Relaxed structures: PdNi3

In PdNi3, every Pd atom was replaced by Fe, In or Pt. Each began in the structure of PdNi3, and the atoms and the lattice relaxed within its symmetry.

InNi3 (Cmmm), held on the lattice of PdNi3, spin-polarized, relaxed in PBEsol (VASP):
{"group": "Cmmm", "cell": {"a": 5.069, "b": 7.099, "c": 2.572}, "sites": [["In", "2b", 0, 0.5, 0], ["Ni", "2a", 0, 0, 0], ["Ni", "4f", 0.25, 0.25, 0.5]]}
